Relaxed structures: TaSe2

A uniaxial stress strained TaSe2 along [1-100]. Positive strain is tensile. The atoms and the rest of the lattice relaxed, so that the only stress is the imposed one.

TaSe2 (R-3m), relaxed in r2SCAN+D3(BJ) (VASP):
{"group": "R-3m", "cell": {"a": 3.481, "c": 19.22}, "sites": [["Se", "6c", 0, 0, 0.2482], ["Ta", "3a", 0, 0, 0]]}

TaSe2 (R-3m), relaxed in rev-vdW-DF2 (VASP):
{"group": "R-3m", "cell": {"a": 3.461, "c": 19.305}, "sites": [["Se", "6c", 0, 0, 0.2467], ["Ta", "3a", 0, 0, 0]]}

TaSe2 (R-3m), relaxed in vdW-DF2 (SIESTA):
{"group": "R-3m", "cell": {"a": 3.661, "c": 19.946}, "sites": [["Se", "6c", 0, 0, 0.2505], ["Ta", "3a", 0, 0, 0]]}

TaSe2 (R-3m), +0.8% uniaxial strain along [1-100], relaxed in r2SCAN+D3(BJ) (VASP):
{"group": "C2/m", "cell": {"a": 6.079, "b": 3.477, "c": 6.711, "beta": 107.57}, "sites": [["Se", "4i", 0.2474, 0, 0.7451], ["Ta", "2a", 0, 0, 0]]}

TaSe2 (R-3m), +0.8% uniaxial strain along [1-100], relaxed in rev-vdW-DF2 (VASP):
{"group": "C2/m", "cell": {"a": 6.042, "b": 3.457, "c": 6.733, "beta": 107.39}, "sites": [["Se", "4i", 0.246, 0, 0.7407], ["Ta", "2a", 0, 0, 0]]}

TaSe2 (R-3m), +0.8% uniaxial strain along [1-100], relaxed in vdW-DF2 (SIESTA):
{"group": "C2/m", "cell": {"a": 6.392, "b": 3.653, "c": 6.977, "beta": 107.91}, "sites": [["Se", "4i", 0.2489, 0, 0.7519], ["Ta", "2a", 0, 0, 0]]}

TaSe2 (R-3m), +1.6% uniaxial strain along [1-100], relaxed in r2SCAN+D3(BJ) (VASP):
{"group": "C2/m", "cell": {"a": 6.127, "b": 3.472, "c": 6.708, "beta": 107.73}, "sites": [["Se", "4i", 0.2465, 0, 0.7455], ["Ta", "2a", 0, 0, 0]]}

TaSe2 (R-3m), +1.6% uniaxial strain along [1-100], relaxed in rev-vdW-DF2 (VASP):
{"group": "C2/m", "cell": {"a": 6.09, "b": 3.453, "c": 6.729, "beta": 107.53}, "sites": [["Se", "4i", 0.2452, 0, 0.7412], ["Ta", "2a", 0, 0, 0]]}

TaSe2 (R-3m), +1.6% uniaxial strain along [1-100], relaxed in vdW-DF2 (SIESTA):
{"group": "C2/m", "cell": {"a": 6.443, "b": 3.646, "c": 6.988, "beta": 108.37}, "sites": [["Se", "4i", 0.2465, 0, 0.7524], ["Ta", "2a", 0, 0, 0]]}

TaSe2 (R-3m), +2.4% uniaxial strain along [1-100], relaxed in r2SCAN+D3(BJ) (VASP):
{"group": "C2/m", "cell": {"a": 6.175, "b": 3.466, "c": 6.704, "beta": 107.89}, "sites": [["Se", "4i", 0.2457, 0, 0.746], ["Ta", "2a", 0, 0, 0]]}

TaSe2 (R-3m), +2.4% uniaxial strain along [1-100], relaxed in rev-vdW-DF2 (VASP):
{"group": "C2/m", "cell": {"a": 6.138, "b": 3.449, "c": 6.721, "beta": 107.66}, "sites": [["Se", "4i", 0.2445, 0, 0.7415], ["Ta", "2a", 0, 0, 0]]}

TaSe2 (R-3m), +2.4% uniaxial strain along [1-100], relaxed in vdW-DF2 (SIESTA):
{"group": "C2/m", "cell": {"a": 6.493, "b": 3.64, "c": 6.983, "beta": 108.57}, "sites": [["Se", "4i", 0.2455, 0, 0.7527], ["Ta", "2a", 0, 0, 0]]}

TaSe2 (R-3m), +2.4% uniaxial strain along [1-100], other dimensions held, relaxed in r2SCAN+D3(BJ) (VASP):
{"group": "C2/m", "cell": {"a": 6.175, "b": 3.482, "c": 6.729, "beta": 107.81}, "sites": [["Se", "4i", 0.2466, 0, 0.7474], ["Ta", "2a", 0, 0, 0]]}

TaSe2 (R-3m), +2.4% uniaxial strain along [1-100], other dimensions held, relaxed in rev-vdW-DF2 (VASP):
{"group": "C2/m", "cell": {"a": 6.138, "b": 3.461, "c": 6.753, "beta": 107.64}, "sites": [["Se", "4i", 0.2451, 0, 0.7431], ["Ta", "2a", 0, 0, 0]]}

TaSe2 (R-3m), +2.4% uniaxial strain along [1-100], other dimensions held, relaxed in vdW-DF2 (SIESTA):
{"group": "C2/m", "cell": {"a": 6.493, "b": 3.661, "c": 6.991, "beta": 108.04}, "sites": [["Se", "4i", 0.2488, 0, 0.7543], ["Ta", "2a", 0, 0, 0]]}
